Relaxed structures: MnZn3

Biaxial strain was applied to MnZn3 in the (001) plane. Positive strain is tensile. The atoms and the rest of the lattice relaxed, so that the only stress is the imposed one.

MnZn3 (P4/mmm), -0.8% biaxial strain in the (001) plane, spin-polarized, relaxed in PBE (GPAW):
{"group": "P4/mmm", "cell": {"a": 3.847, "c": 3.692}, "sites": [["Mn", "1a", 0, 0, 0], ["Zn", "1c", 0.5, 0.5, 0], ["Zn", "2e", 0, 0.5, 0.5]]}

MnZn3 (P4/mmm), +0.8% biaxial strain in the (001) plane, spin-polarized, relaxed in PBE (GPAW):
{"group": "P4/mmm", "cell": {"a": 3.909, "c": 3.632}, "sites": [["Mn", "1a", 0, 0, 0], ["Zn", "1c", 0.5, 0.5, 0], ["Zn", "2e", 0, 0.5, 0.5]]}

MnZn3 (P4/mmm), +1.6% biaxial strain in the (001) plane, spin-polarized, relaxed in PBE (GPAW):
{"group": "P4/mmm", "cell": {"a": 3.94, "c": 3.601}, "sites": [["Mn", "1a", 0, 0, 0], ["Zn", "1c", 0.5, 0.5, 0], ["Zn", "2e", 0, 0.5, 0.5]]}

MnZn3 (P4/mmm), +1.6% biaxial strain in the (001) plane, other dimensions held, spin-polarized, relaxed in PBE (GPAW):
{"group": "P4/mmm", "cell": {"a": 3.94, "c": 3.662}, "sites": [["Mn", "1a", 0, 0, 0], ["Zn", "1c", 0.5, 0.5, 0], ["Zn", "2e", 0, 0.5, 0.5]]}
